Relaxed structures: Zr3CAs

In Zr3CAs, one As atom in 6 was replaced by Al, Si or P. All runs used one cell of 30 atoms, in which the atoms and the lattice relaxed.

Zr3CAs (Cmcm), relaxed in PBEsol:
{"group": "Cmcm", "cell": {"a": 3.485, "b": 11.055, "c": 8.722}, "sites": [["As", "4c", 0, 0.2519, 0.75], ["C", "4a", 0, 0, 0], ["Zr", "4c", 0, 0.0593, 0.25], ["Zr", "8f", 0, 0.3693, 0.0543]]}

Zr3CAs (Cmcm), relaxed in r2SCAN+SOC:
{"group": "Cmcm", "cell": {"a": 3.519, "b": 11.193, "c": 8.779}, "sites": [["As", "4c", 0, 0.2527, 0.75], ["C", "4a", 0, 0, 0], ["Zr", "4c", 0, 0.0599, 0.25], ["Zr", "8f", 0, 0.3697, 0.055]]}

Zr3CAs (Cmcm), relaxed in HSE06:
{"group": "Cmcm", "cell": {"a": 3.5, "b": 11.145, "c": 8.745}, "sites": [["As", "4c", 0, 0.2524, 0.75], ["C", "4a", 0, 0, 0], ["Zr", "4c", 0, 0.0597, 0.25], ["Zr", "8f", 0, 0.3699, 0.0548]]}

Zr3CAs (Cmcm), relaxed in HISS:
{"group": "Cmcm", "cell": {"a": 3.496, "b": 11.133, "c": 8.724}, "sites": [["As", "4c", 0, 0.2525, 0.75], ["C", "4a", 0, 0, 0], ["Zr", "4c", 0, 0.0599, 0.25], ["Zr", "8f", 0, 0.3699, 0.0548]]}

Al substituting for As in Zr3CAs (Cmcm), 1 in 6, relaxed in r2SCAN:
{"group": "Amm2", "cell": {"a": 8.807, "b": 10.547, "c": 11.257}, "sites": [["Al", "2a", 0, 0, 0.0843], ["As", "2b", 0.5, 0, 0.5851], ["As", "4d", 0, 0.1692, 0.58], ["As", "4e", 0.5, 0.1663, 0.0865], ["C", "4c", 0.2517, 0, 0.3341], ["C", "8f", 0.2512, 0.1663, 0.8334], ["Zr", "2a", 0, 0, 0.3905], ["Zr", "2b", 0.5, 0, 0.2748], ["Zr", "4c", 0.1948, 0, 0.7028], ["Zr", "4c", 0.3048, 0, 0.9624], ["Zr", "4d", 0, 0.1676, 0.8911], ["Zr", "4e", 0.5, 0.1664, 0.7719], ["Zr", "8f", 0.199, 0.1674, 0.2047], ["Zr", "8f", 0.304, 0.1672, 0.4638]]}

Al substituting for As in Zr3CAs (Cmcm), 1 in 6, relaxed in PBEsol:
{"group": "Amm2", "cell": {"a": 8.754, "b": 10.42, "c": 11.138}, "sites": [["Al", "2a", 0, 0, 0.0853], ["As", "2b", 0.5, 0, 0.5844], ["As", "4d", 0, 0.1701, 0.5807], ["As", "4e", 0.5, 0.1664, 0.086], ["C", "4c", 0.2513, 0, 0.334], ["C", "8f", 0.2512, 0.1662, 0.8335], ["Zr", "2a", 0, 0, 0.3903], ["Zr", "2b", 0.5, 0, 0.2756], ["Zr", "4c", 0.1953, 0, 0.7025], ["Zr", "4c", 0.3054, 0, 0.9626], ["Zr", "4d", 0, 0.1672, 0.8894], ["Zr", "4e", 0.5, 0.1664, 0.7725], ["Zr", "8f", 0.2005, 0.1678, 0.2046], ["Zr", "8f", 0.3037, 0.1673, 0.4643]]}

Al substituting for As in Zr3CAs (Cmcm), 1 in 6, relaxed in HSE06:
{"group": "Amm2", "cell": {"a": 8.768, "b": 10.496, "c": 11.21}, "sites": [["Al", "2a", 0, 0, 0.0845], ["As", "2b", 0.5, 0, 0.5845], ["As", "4d", 0, 0.1694, 0.5806], ["As", "4e", 0.5, 0.1663, 0.086], ["C", "4c", 0.2516, 0, 0.3341], ["C", "8f", 0.2512, 0.1664, 0.8334], ["Zr", "2a", 0, 0, 0.3909], ["Zr", "2b", 0.5, 0, 0.2751], ["Zr", "4c", 0.1955, 0, 0.703], ["Zr", "4c", 0.3046, 0, 0.9618], ["Zr", "4d", 0, 0.1679, 0.8905], ["Zr", "4e", 0.5, 0.1662, 0.772], ["Zr", "8f", 0.2001, 0.1673, 0.2051], ["Zr", "8f", 0.3031, 0.1672, 0.4637]]}

Al substituting for As in Zr3CAs (Cmcm), 1 in 6, relaxed in HISS:
{"group": "Amm2", "cell": {"a": 8.745, "b": 10.5, "c": 11.193}, "sites": [["Al", "2a", 0, 0, 0.0844], ["As", "2b", 0.5, 0, 0.5852], ["As", "4d", 0, 0.1688, 0.5805], ["As", "4e", 0.5, 0.1666, 0.0856], ["C", "4c", 0.2519, 0, 0.334], ["C", "8f", 0.251, 0.1664, 0.8336], ["Zr", "2a", 0, 0, 0.3907], ["Zr", "2b", 0.5, 0, 0.2741], ["Zr", "4c", 0.1958, 0, 0.703], ["Zr", "4c", 0.304, 0, 0.9619], ["Zr", "4d", 0, 0.1684, 0.8913], ["Zr", "4e", 0.5, 0.1665, 0.7722], ["Zr", "8f", 0.1998, 0.1673, 0.2049], ["Zr", "8f", 0.3029, 0.1669, 0.4637]]}

Si substituting for As in Zr3CAs (Cmcm), 1 in 6, relaxed in r2SCAN:
{"group": "Amm2", "cell": {"a": 8.777, "b": 10.569, "c": 11.178}, "sites": [["As", "2b", 0.5, 0, 0.586], ["As", "4d", 0, 0.1667, 0.5802], ["As", "4e", 0.5, 0.1666, 0.0855], ["C", "4c", 0.2508, 0, 0.3336], ["C", "8f", 0.2501, 0.1668, 0.8335], ["Si", "2a", 0, 0, 0.0822], ["Zr", "2a", 0, 0, 0.3916], ["Zr", "2b", 0.5, 0, 0.2733], ["Zr", "4c", 0.195, 0, 0.7032], ["Zr", "4c", 0.3024, 0, 0.9643], ["Zr", "4d", 0, 0.1658, 0.8949], ["Zr", "4e", 0.5, 0.167, 0.7731], ["Zr", "8f", 0.1947, 0.166, 0.2025], ["Zr", "8f", 0.3044, 0.1667, 0.4634]]}

Si substituting for As in Zr3CAs (Cmcm), 1 in 6, relaxed in PBEsol:
{"group": "Amm2", "cell": {"a": 8.722, "b": 10.463, "c": 11.044}, "sites": [["As", "2b", 0.5, 0, 0.5852], ["As", "4d", 0, 0.1668, 0.5809], ["As", "4e", 0.5, 0.1667, 0.0847], ["C", "4c", 0.2507, 0, 0.3334], ["C", "8f", 0.25, 0.1667, 0.8335], ["Si", "2a", 0, 0, 0.0831], ["Zr", "2a", 0, 0, 0.391], ["Zr", "2b", 0.5, 0, 0.2738], ["Zr", "4c", 0.1957, 0, 0.7028], ["Zr", "4c", 0.3022, 0, 0.9646], ["Zr", "4d", 0, 0.1658, 0.894], ["Zr", "4e", 0.5, 0.167, 0.7737], ["Zr", "8f", 0.1957, 0.1663, 0.2023], ["Zr", "8f", 0.3037, 0.1667, 0.4638]]}

Si substituting for As in Zr3CAs (Cmcm), 1 in 6, relaxed in HSE06:
{"group": "Amm2", "cell": {"a": 8.74, "b": 10.51, "c": 11.143}, "sites": [["As", "2b", 0.5, 0, 0.5859], ["As", "4d", 0, 0.1667, 0.5805], ["As", "4e", 0.5, 0.1667, 0.0852], ["C", "4c", 0.2508, 0, 0.3335], ["C", "8f", 0.25, 0.1668, 0.8335], ["Si", "2a", 0, 0, 0.0824], ["Zr", "2a", 0, 0, 0.3915], ["Zr", "2b", 0.5, 0, 0.2732], ["Zr", "4c", 0.1954, 0, 0.7035], ["Zr", "4c", 0.3023, 0, 0.9639], ["Zr", "4d", 0, 0.1661, 0.8945], ["Zr", "4e", 0.5, 0.1669, 0.7734], ["Zr", "8f", 0.1952, 0.1661, 0.2029], ["Zr", "8f", 0.304, 0.1667, 0.4631]]}

Si substituting for As in Zr3CAs (Cmcm), 1 in 6, relaxed in HISS:
{"group": "Amm2", "cell": {"a": 8.72, "b": 10.498, "c": 11.135}, "sites": [["As", "2b", 0.5, 0, 0.5862], ["As", "4d", 0, 0.1666, 0.5804], ["As", "4e", 0.5, 0.1667, 0.0852], ["C", "4c", 0.251, 0, 0.3335], ["C", "8f", 0.2501, 0.1668, 0.8335], ["Si", "2a", 0, 0, 0.0823], ["Zr", "2a", 0, 0, 0.3913], ["Zr", "2b", 0.5, 0, 0.273], ["Zr", "4c", 0.1954, 0, 0.7035], ["Zr", "4c", 0.3022, 0, 0.964], ["Zr", "4d", 0, 0.1662, 0.8946], ["Zr", "4e", 0.5, 0.1669, 0.7735], ["Zr", "8f", 0.195, 0.1661, 0.2028], ["Zr", "8f", 0.304, 0.1666, 0.4631]]}

P substituting for As in Zr3CAs (Cmcm), 1 in 6, relaxed in r2SCAN:
{"group": "Amm2", "cell": {"a": 8.761, "b": 10.54, "c": 11.167}, "sites": [["As", "2b", 0.5, 0, 0.5863], ["As", "4d", 0, 0.1666, 0.5808], ["As", "4e", 0.5, 0.1665, 0.0857], ["C", "4c", 0.2495, 0, 0.3332], ["C", "8f", 0.2495, 0.1671, 0.8331], ["P", "2a", 0, 0, 0.0791], ["Zr", "2a", 0, 0, 0.3939], ["Zr", "2b", 0.5, 0, 0.2731], ["Zr", "4c", 0.195, 0, 0.7032], ["Zr", "4c", 0.3029, 0, 0.9646], ["Zr", "4d", 0, 0.1645, 0.8958], ["Zr", "4e", 0.5, 0.1671, 0.7738], ["Zr", "8f", 0.1924, 0.1649, 0.2019], ["Zr", "8f", 0.3047, 0.1667, 0.4634]]}

P substituting for As in Zr3CAs (Cmcm), 1 in 6, relaxed in PBEsol:
{"group": "Amm2", "cell": {"a": 8.703, "b": 10.441, "c": 11.026}, "sites": [["As", "2b", 0.5, 0, 0.5853], ["As", "4d", 0, 0.1666, 0.5816], ["As", "4e", 0.5, 0.1664, 0.0848], ["C", "4c", 0.2495, 0, 0.3333], ["C", "8f", 0.2495, 0.1671, 0.833], ["P", "2a", 0, 0, 0.08], ["Zr", "2a", 0, 0, 0.3937], ["Zr", "2b", 0.5, 0, 0.274], ["Zr", "4c", 0.1957, 0, 0.7027], ["Zr", "4c", 0.3022, 0, 0.9648], ["Zr", "4d", 0, 0.1645, 0.8952], ["Zr", "4e", 0.5, 0.1672, 0.7742], ["Zr", "8f", 0.1929, 0.1647, 0.2016], ["Zr", "8f", 0.3041, 0.1667, 0.4638]]}

P substituting for As in Zr3CAs (Cmcm), 1 in 6, relaxed in r2SCAN+SOC:
{"group": "Amm2", "cell": {"a": 8.761, "b": 10.538, "c": 11.167}, "sites": [["As", "2b", 0.5, 0, 0.5862], ["As", "4d", 0, 0.1666, 0.5807], ["As", "4e", 0.5, 0.1665, 0.0857], ["C", "4c", 0.2495, 0, 0.3332], ["C", "8f", 0.2495, 0.1671, 0.8331], ["P", "2a", 0, 0, 0.0793], ["Zr", "2a", 0, 0, 0.3939], ["Zr", "2b", 0.5, 0, 0.2732], ["Zr", "4c", 0.195, 0, 0.7032], ["Zr", "4c", 0.3029, 0, 0.9646], ["Zr", "4d", 0, 0.1645, 0.8958], ["Zr", "4e", 0.5, 0.167, 0.7738], ["Zr", "8f", 0.1924, 0.1649, 0.2019], ["Zr", "8f", 0.3047, 0.1667, 0.4634]]}

P substituting for As in Zr3CAs (Cmcm), 1 in 6, relaxed in HSE06:
{"group": "Amm2", "cell": {"a": 8.727, "b": 10.487, "c": 11.11}, "sites": [["As", "2b", 0.5, 0, 0.5858], ["As", "4d", 0, 0.1666, 0.5812], ["As", "4e", 0.5, 0.1665, 0.0853], ["C", "4c", 0.2495, 0, 0.3332], ["C", "8f", 0.2495, 0.1671, 0.833], ["P", "2a", 0, 0, 0.0798], ["Zr", "2a", 0, 0, 0.3937], ["Zr", "2b", 0.5, 0, 0.2734], ["Zr", "4c", 0.1951, 0, 0.7034], ["Zr", "4c", 0.3028, 0, 0.9643], ["Zr", "4d", 0, 0.1645, 0.8956], ["Zr", "4e", 0.5, 0.167, 0.774], ["Zr", "8f", 0.1926, 0.1649, 0.2022], ["Zr", "8f", 0.3045, 0.1667, 0.4632]]}

P substituting for As in Zr3CAs (Cmcm), 1 in 6, relaxed in HISS:
{"group": "Amm2", "cell": {"a": 8.706, "b": 10.47, "c": 11.116}, "sites": [["As", "2b", 0.5, 0, 0.5861], ["As", "4d", 0, 0.1666, 0.581], ["As", "4e", 0.5, 0.1664, 0.0855], ["C", "4c", 0.2495, 0, 0.3332], ["C", "8f", 0.2496, 0.1671, 0.833], ["P", "2a", 0, 0, 0.0792], ["Zr", "2a", 0, 0, 0.3941], ["Zr", "2b", 0.5, 0, 0.2733], ["Zr", "4c", 0.1952, 0, 0.7034], ["Zr", "4c", 0.3027, 0, 0.9643], ["Zr", "4d", 0, 0.1646, 0.8957], ["Zr", "4e", 0.5, 0.1671, 0.7738], ["Zr", "8f", 0.1926, 0.1648, 0.2022], ["Zr", "8f", 0.3045, 0.1668, 0.4632]]}
